Relaxed structures: RbBC4N4

In RbBC4N4, one B atom in 4 was replaced by Si, Ge or In. All runs used one cell of 40 atoms, in which the atoms and the lattice relaxed.

RbBC4N4 (I41/a), relaxed in r2SCAN:
{"group": "I4_1/a", "origin": 2, "cell": {"a": 7.119, "c": 14.63}, "sites": [["B", "4a", 0, 0.25, 0.125], ["C", "16f", 0.1093, 0.1024, 0.1863], ["N", "16f", 0.1907, 0.4932, 0.771], ["Rb", "4b", 0, 0.25, 0.625]]}

RbBC4N4 (I41/a), relaxed in PBEsol:
{"group": "I4_1/a", "origin": 2, "cell": {"a": 7.128, "c": 14.595}, "sites": [["B", "4a", 0, 0.25, 0.125], ["C", "16f", 0.1065, 0.3986, 0.1863], ["N", "16f", 0.1863, 0.0096, 0.7704], ["Rb", "4b", 0, 0.25, 0.625]]}

RbBC4N4 (started in I41/a), relaxed in r2SCAN+rVV10:
{"group": "C2/c", "cell": {"a": 9.917, "b": 14.35, "c": 7.014, "beta": 134.99}, "sites": [["B", "4e", 0, 0.125, 0.25], ["C", "8f", 0.1137, 0.1874, 0.2161], ["C", "8f", 0.1476, 0.0625, 0.5113], ["N", "8f", 0.1989, 0.2311, 0.1924], ["N", "8f", 0.2435, 0.481, 0.2946], ["Rb", "4e", 0, 0.375, 0.75]]}

Si substituting for B in RbBC4N4 (I41/a), 1 in 4, spin-polarized, relaxed in r2SCAN:
{"group": "C2", "cell": {"a": 10.116, "b": 14.602, "c": 10.29, "beta": 90.36}, "sites": [["B", "2b", 0, 0.0014, 0.5], ["B", "4c", 0.2471, 0.7487, 0.2496], ["C", "4c", 0.019, 0.0619, 0.3733], ["C", "4c", 0.0259, 0.5566, 0.8287], ["C", "4c", 0.1212, 0.8124, 0.2328], ["C", "4c", 0.1222, 0.3077, 0.7339], ["C", "4c", 0.1277, 0.9396, 0.5187], ["C", "4c", 0.1456, 0.4426, 0.0225], ["C", "4c", 0.2313, 0.6872, 0.3755], ["C", "4c", 0.2399, 0.1874, 0.8771], ["N", "4c", 0.025, 0.348, 0.7206], ["N", "4c", 0.0284, 0.8573, 0.2188], ["N", "4c", 0.0333, 0.1024, 0.2781], ["N", "4c", 0.0382, 0.6077, 0.7424], ["N", "4c", 0.2222, 0.6441, 0.469], ["N", "4c", 0.2223, 0.8964, 0.5318], ["N", "4c", 0.2315, 0.1449, 0.9714], ["N", "4c", 0.2369, 0.3959, 0.0369], ["Rb", "2a", 0, 0.0041, 0], ["Rb", "2b", 0, 0.494, 0.5], ["Rb", "4c", 0.2495, 0.7507, 0.7425], ["Si", "2a", 0, 0.5175, 0]]}

Si substituting for B in RbBC4N4 (I41/a), 1 in 4, spin-polarized, relaxed in PBEsol:
{"group": "C2", "cell": {"a": 10.088, "b": 14.546, "c": 10.304, "beta": 90.37}, "sites": [["B", "2b", 0, 0.0029, 0.5], ["B", "4c", 0.2462, 0.7483, 0.2495], ["C", "4c", 0.0206, 0.0633, 0.374], ["C", "4c", 0.0276, 0.5562, 0.8303], ["C", "4c", 0.1213, 0.8128, 0.2316], ["C", "4c", 0.1229, 0.3071, 0.734], ["C", "4c", 0.1274, 0.941, 0.5203], ["C", "4c", 0.1466, 0.4416, 0.0245], ["C", "4c", 0.2291, 0.6876, 0.3755], ["C", "4c", 0.2419, 0.1856, 0.8755], ["N", "4c", 0.0254, 0.3484, 0.7198], ["N", "4c", 0.0286, 0.859, 0.2169], ["N", "4c", 0.0363, 0.104, 0.2784], ["N", "4c", 0.0404, 0.6076, 0.7435], ["N", "4c", 0.219, 0.6446, 0.4698], ["N", "4c", 0.2226, 0.8973, 0.5349], ["N", "4c", 0.2353, 0.1412, 0.9691], ["N", "4c", 0.2385, 0.3943, 0.0401], ["Rb", "2a", 0, 0.0037, 0], ["Rb", "2b", 0, 0.4948, 0.5], ["Rb", "4c", 0.2487, 0.7514, 0.7411], ["Si", "2a", 0, 0.5156, 0]]}

Ge substituting for B in RbBC4N4 (I41/a), 1 in 4, spin-polarized, relaxed in r2SCAN (doubtful: the cell's symmetry or starting geometry may have kept it from a lower structure):
{"group": "C2", "cell": {"a": 10.163, "b": 14.721, "c": 10.232, "beta": 90.41}, "sites": [["B", "2b", 0, 0.0019, 0.5], ["B", "4c", 0.2487, 0.7494, 0.2548], ["C", "4c", 0.0198, 0.0624, 0.3733], ["C", "4c", 0.0383, 0.5796, 0.8574], ["C", "4c", 0.1217, 0.8107, 0.2363], ["C", "4c", 0.1238, 0.3106, 0.727], ["C", "4c", 0.1276, 0.9412, 0.52], ["C", "4c", 0.1472, 0.421, 0.0001], ["C", "4c", 0.232, 0.6889, 0.3819], ["C", "4c", 0.2329, 0.1865, 0.8697], ["Ge", "2a", 0, 0.501, 0], ["N", "4c", 0.0279, 0.8542, 0.2236], ["N", "4c", 0.0298, 0.3538, 0.7146], ["N", "4c", 0.0352, 0.1037, 0.2787], ["N", "4c", 0.0387, 0.6158, 0.7563], ["N", "4c", 0.2187, 0.1409, 0.9604], ["N", "4c", 0.2209, 0.646, 0.4755], ["N", "4c", 0.2228, 0.8996, 0.5342], ["N", "4c", 0.2427, 0.3807, 0.0242], ["Rb", "2a", 0, 0.9977, 0], ["Rb", "2b", 0, 0.5023, 0.5], ["Rb", "4c", 0.2449, 0.2535, 0.2568]]}

Ge substituting for B in RbBC4N4 (I41/a), 1 in 4, spin-polarized, relaxed in PBEsol (doubtful: the cell's symmetry or starting geometry may have kept it from a lower structure):
{"group": "C2", "cell": {"a": 10.146, "b": 14.627, "c": 10.315, "beta": 90.31}, "sites": [["B", "2b", 0, 0.0042, 0.5], ["B", "4c", 0.249, 0.749, 0.2541], ["C", "4c", 0.0222, 0.0648, 0.375], ["C", "4c", 0.0402, 0.5788, 0.8584], ["C", "4c", 0.1225, 0.8107, 0.2334], ["C", "4c", 0.124, 0.3108, 0.7283], ["C", "4c", 0.1271, 0.9433, 0.5215], ["C", "4c", 0.1469, 0.4193, 0.0021], ["C", "4c", 0.2302, 0.6902, 0.3813], ["C", "4c", 0.2323, 0.1834, 0.8663], ["Ge", "2a", 0, 0.5002, 0], ["N", "4c", 0.0284, 0.855, 0.2199], ["N", "4c", 0.0301, 0.3554, 0.7152], ["N", "4c", 0.0399, 0.1066, 0.2809], ["N", "4c", 0.0429, 0.6145, 0.7569], ["N", "4c", 0.2169, 0.648, 0.4757], ["N", "4c", 0.2185, 0.1343, 0.9537], ["N", "4c", 0.223, 0.9013, 0.537], ["N", "4c", 0.2419, 0.3773, 0.0272], ["Rb", "2a", 0, 0.9957, 0], ["Rb", "2b", 0, 0.5035, 0.5], ["Rb", "4c", 0.2468, 0.2554, 0.2607]]}

Ge substituting for B in RbBC4N4 (I41/a), 1 in 4, spin-polarized, relaxed in r2SCAN+rVV10 (doubtful: the cell's symmetry or starting geometry may have kept it from a lower structure):
{"group": "C2", "cell": {"a": 10.013, "b": 14.444, "c": 10.057, "beta": 90.34}, "sites": [["B", "2b", 0, 0.0007, 0.5], ["B", "4c", 0.2484, 0.7493, 0.2554], ["C", "4c", 0.0177, 0.0623, 0.3707], ["C", "4c", 0.0353, 0.582, 0.8539], ["C", "4c", 0.119, 0.8116, 0.239], ["C", "4c", 0.122, 0.3117, 0.7286], ["C", "4c", 0.1299, 0.939, 0.5179], ["C", "4c", 0.1495, 0.4212, 0.9984], ["C", "4c", 0.2343, 0.6873, 0.3845], ["C", "4c", 0.235, 0.186, 0.8724], ["Ge", "2a", 0, 0.5021, 0], ["N", "4c", 0.0235, 0.8558, 0.2276], ["N", "4c", 0.0264, 0.356, 0.7192], ["N", "4c", 0.0308, 0.1044, 0.274], ["N", "4c", 0.0326, 0.6185, 0.7507], ["N", "4c", 0.2227, 0.1405, 0.966], ["N", "4c", 0.226, 0.6433, 0.4799], ["N", "4c", 0.227, 0.8968, 0.5304], ["N", "4c", 0.247, 0.3801, 0.0208], ["Rb", "2a", 0, 0.9985, 0], ["Rb", "2b", 0, 0.5014, 0.5], ["Rb", "4c", 0.2439, 0.2528, 0.2545]]}

In substituting for B in RbBC4N4 (I41/a), 1 in 4, relaxed in r2SCAN:
{"group": "C2", "cell": {"a": 10.229, "b": 14.643, "c": 10.415, "beta": 90.08}, "sites": [["B", "2a", 0, 0.4965, 0], ["B", "4c", 0.2492, 0.7501, 0.251], ["C", "4c", 0.0194, 0.4359, 0.1251], ["C", "4c", 0.0247, 0.9211, 0.6707], ["C", "4c", 0.1234, 0.6875, 0.2637], ["C", "4c", 0.1237, 0.1882, 0.7605], ["C", "4c", 0.1274, 0.5571, 0.9821], ["C", "4c", 0.171, 0.0852, 0.4763], ["C", "4c", 0.2367, 0.8097, 0.1243], ["C", "4c", 0.2382, 0.3153, 0.6277], ["In", "2b", 0, 0.0014, 0.5], ["N", "4c", 0.0311, 0.1436, 0.7702], ["N", "4c", 0.0315, 0.642, 0.2705], ["N", "4c", 0.0345, 0.395, 0.2187], ["N", "4c", 0.0369, 0.8807, 0.7654], ["N", "4c", 0.2232, 0.5977, 0.9697], ["N", "4c", 0.2282, 0.8523, 0.0315], ["N", "4c", 0.23, 0.3636, 0.5405], ["N", "4c", 0.2356, 0.6287, 0.5364], ["Rb", "2a", 0, 0.9995, 0], ["Rb", "2b", 0, 0.5015, 0.5], ["Rb", "4c", 0.2474, 0.2468, 0.2301]]}

In substituting for B in RbBC4N4 (I41/a), 1 in 4, relaxed in PBEsol:
{"group": "C2", "cell": {"a": 10.182, "b": 14.586, "c": 10.569, "beta": 90.29}, "sites": [["B", "2a", 0, 0.4927, 0], ["B", "4c", 0.2495, 0.2505, 0.7495], ["C", "4c", 0.0224, 0.432, 0.1223], ["C", "4c", 0.0276, 0.9238, 0.6673], ["C", "4c", 0.1224, 0.1886, 0.7619], ["C", "4c", 0.1253, 0.6875, 0.2668], ["C", "4c", 0.1271, 0.5535, 0.9806], ["C", "4c", 0.1693, 0.0885, 0.4748], ["C", "4c", 0.2338, 0.8078, 0.1243], ["C", "4c", 0.2347, 0.3186, 0.6336], ["In", "2b", 0, 0.0036, 0.5], ["N", "4c", 0.0294, 0.1433, 0.7735], ["N", "4c", 0.033, 0.6411, 0.2753], ["N", "4c", 0.0406, 0.39, 0.2142], ["N", "4c", 0.0421, 0.8836, 0.7613], ["N", "4c", 0.2216, 0.8491, 0.0311], ["N", "4c", 0.2234, 0.5948, 0.9671], ["N", "4c", 0.2246, 0.3704, 0.5507], ["N", "4c", 0.2377, 0.6335, 0.5397], ["Rb", "2a", 0, 0.9962, 0], ["Rb", "2b", 0, 0.5064, 0.5], ["Rb", "4c", 0.2491, 0.7438, 0.7753]]}

In substituting for B in RbBC4N4 (I41/a), 1 in 4, relaxed in r2SCAN+rVV10:
{"group": "C2", "cell": {"a": 10.086, "b": 14.398, "c": 10.194, "beta": 90.06}, "sites": [["B", "2a", 0, 0.498, 0], ["B", "4c", 0.2481, 0.75, 0.251], ["C", "4c", 0.0173, 0.4365, 0.1282], ["C", "4c", 0.0222, 0.9187, 0.6744], ["C", "4c", 0.1202, 0.6865, 0.2615], ["C", "4c", 0.1228, 0.187, 0.759], ["C", "4c", 0.1296, 0.5596, 0.9838], ["C", "4c", 0.1739, 0.085, 0.4783], ["C", "4c", 0.2384, 0.8115, 0.1224], ["C", "4c", 0.2408, 0.3151, 0.6235], ["In", "2b", 0, 0.0003, 0.5], ["N", "4c", 0.0267, 0.6405, 0.2669], ["N", "4c", 0.0286, 0.1417, 0.7668], ["N", "4c", 0.0299, 0.3948, 0.2241], ["N", "4c", 0.0322, 0.877, 0.7708], ["N", "4c", 0.227, 0.6009, 0.973], ["N", "4c", 0.231, 0.6292, 0.5325], ["N", "4c", 0.2326, 0.8556, 0.028], ["N", "4c", 0.2342, 0.3627, 0.5325], ["Rb", "2a", 0, 0.002, 0], ["Rb", "2b", 0, 0.499, 0.5], ["Rb", "4c", 0.2455, 0.2479, 0.2335]]}
